Relaxed structures: FePd3

In FePd3, one Fe atom in 8 was replaced by V, W or Ir. All runs used one cell of 32 atoms, in which the atoms and the lattice relaxed.

FePd3 (Pm-3m), spin-polarized, relaxed in BEEF-vdW (VASP):
{"group": "Pm-3m", "cell": {"a": 3.92}, "sites": [["Fe", "1a", 0, 0, 0], ["Pd", "3c", 0, 0.5, 0.5]]}

V substituting for Fe in FePd3 (Pm-3m), 1 in 8, spin-polarized, relaxed in r2SCAN (our DFT code):
{"group": "Pm-3m", "cell": {"a": 7.726}, "sites": [["Fe", "1b", 0.5, 0.5, 0.5], ["Fe", "3c", 0, 0.5, 0.5], ["Fe", "3d", 0, 0, 0.5], ["Pd", "12i", 0, 0.2502, 0.2502], ["Pd", "12j", 0.2501, 0.2501, 0.5], ["V", "1a", 0, 0, 0]]}

V substituting for Fe in FePd3 (Pm-3m), 1 in 8, spin-polarized, relaxed in PBEsol (our DFT code):
{"group": "Pm-3m", "cell": {"a": 7.658}, "sites": [["Fe", "1b", 0.5, 0.5, 0.5], ["Fe", "3c", 0, 0.5, 0.5], ["Fe", "3d", 0, 0, 0.5], ["Pd", "12i", 0, 0.2494, 0.2494], ["Pd", "12j", 0.2499, 0.2499, 0.5], ["V", "1a", 0, 0, 0]]}

V substituting for Fe in FePd3 (Pm-3m), 1 in 8, spin-polarized, relaxed in BEEF-vdW (VASP):
{"group": "Pm-3m", "cell": {"a": 7.843}, "sites": [["Fe", "1b", 0.5, 0.5, 0.5], ["Fe", "3c", 0, 0.5, 0.5], ["Fe", "3d", 0, 0, 0.5], ["Pd", "12i", 0, 0.2496, 0.2496], ["Pd", "12j", 0.2499, 0.2499, 0.5], ["V", "1a", 0, 0, 0]]}

W substituting for Fe in FePd3 (Pm-3m), 1 in 8, spin-polarized, relaxed in r2SCAN (our DFT code):
{"group": "Pm-3m", "cell": {"a": 7.736}, "sites": [["Fe", "1b", 0.5, 0.5, 0.5], ["Fe", "3c", 0, 0.5, 0.5], ["Fe", "3d", 0, 0, 0.5], ["Pd", "12i", 0, 0.249, 0.249], ["Pd", "12j", 0.2498, 0.2498, 0.5], ["W", "1a", 0, 0, 0]]}

W substituting for Fe in FePd3 (Pm-3m), 1 in 8, spin-polarized, relaxed in PBEsol (our DFT code):
{"group": "Pm-3m", "cell": {"a": 7.672}, "sites": [["Fe", "1b", 0.5, 0.5, 0.5], ["Fe", "3c", 0, 0.5, 0.5], ["Fe", "3d", 0, 0, 0.5], ["Pd", "12i", 0, 0.2494, 0.2494], ["Pd", "12j", 0.25, 0.25, 0.5], ["W", "1a", 0, 0, 0]]}

W substituting for Fe in FePd3 (Pm-3m), 1 in 8, spin-polarized, relaxed in BEEF-vdW (VASP):
{"group": "Pm-3m", "cell": {"a": 7.853}, "sites": [["Fe", "1b", 0.5, 0.5, 0.5], ["Fe", "3c", 0, 0.5, 0.5], ["Fe", "3d", 0, 0, 0.5], ["Pd", "12i", 0, 0.2486, 0.2486], ["Pd", "12j", 0.2497, 0.2497, 0.5], ["W", "1a", 0, 0, 0]]}

Ir substituting for Fe in FePd3 (Pm-3m), 1 in 8, spin-polarized, relaxed in r2SCAN (our DFT code):
{"group": "Pm-3m", "cell": {"a": 7.733}, "sites": [["Fe", "1b", 0.5, 0.5, 0.5], ["Fe", "3c", 0, 0.5, 0.5], ["Fe", "3d", 0, 0, 0.5], ["Ir", "1a", 0, 0, 0], ["Pd", "12i", 0, 0.2512, 0.2512], ["Pd", "12j", 0.2507, 0.2507, 0.5]]}

Ir substituting for Fe in FePd3 (Pm-3m), 1 in 8, spin-polarized, relaxed in PBEsol (our DFT code):
{"group": "Pm-3m", "cell": {"a": 7.665}, "sites": [["Fe", "1b", 0.5, 0.5, 0.5], ["Fe", "3c", 0, 0.5, 0.5], ["Fe", "3d", 0, 0, 0.5], ["Ir", "1a", 0, 0, 0], ["Pd", "12i", 0, 0.2513, 0.2513], ["Pd", "12j", 0.2506, 0.2506, 0.5]]}

Ir substituting for Fe in FePd3 (Pm-3m), 1 in 8, spin-polarized, relaxed in BEEF-vdW (VASP):
{"group": "Pm-3m", "cell": {"a": 7.85}, "sites": [["Fe", "1b", 0.5, 0.5, 0.5], ["Fe", "3c", 0, 0.5, 0.5], ["Fe", "3d", 0, 0, 0.5], ["Ir", "1a", 0, 0, 0], ["Pd", "12i", 0, 0.2512, 0.2512], ["Pd", "12j", 0.2506, 0.2506, 0.5]]}
